Zr2HfSiO8 (I-4)

Zr2HfSiO8 was modelled from Zr2GeSiO8 (I-4; itself made from ZrSiO4 by substitution) by replacing Ge by Hf.

Method
PBE: plane-wave DFT (GPAW), gave the structure
MACE-MPA-0+D3(BJ): machine-learned potential, relaxed for itself

Computing times, on virtual CPUs of a shared server
Method | k-points | One run
PBE (GPAW) | 6×6×6 | 3.9 min on 4 CPUs
MACE-MPA-0+D3(BJ) | n/a | under 1 s on 1 CPU
One run is the wall time to compute the 12-atom cell from scratch, at fixed geometry with those k-points, plus any analysis of its bands, orbitals and charges, which differs between methods.

Structure
data_Zr2HfSiO8
_symmetry_space_group_name_H-M 'I-4'
_symmetry_Int_Tables_number 82
_cell_length_a 4.987
_cell_length_b 4.987
_cell_length_c 10.497
_cell_angle_alpha 90
_cell_angle_beta 90
_cell_angle_gamma 90
loop_
_atom_site_label
_atom_site_fract_x
_atom_site_fract_y
_atom_site_fract_z
O1 0.3086 0.3111 0.1613
O2 0.3009 0.2929 0.4154
Si1 0 0 0
Hf1 0.5 0 0.25
Zr1 0 0 0.5
Zr2 0 0.5 0.25

Hf has 8 O at 2.05 to 2.48 Å; Zr has 8 O at 2.03 to 2.52 Å; Si has 4 O at 1.69 Å.

Properties
Property | PBE | MACE-MPA-0+D3(BJ)
Band gap (eV) | 4.11 | n/a
Formation energy (eV/atom) | −3.222 | −3.475
Volume per atom (Å³) | 10.88 | 10.85
Bulk modulus (GPa) | n/a | 214
Harmonic-mean hole mass (m_e) | 2.18 | n/a

In PBE the gap is indirect; the valence edge is mainly O p; the conduction edge is mainly Zr d.

Stability
At 0 K, MACE-MPA-0+D3(BJ) finds no imaginary vibration in a supercell of 48 atoms.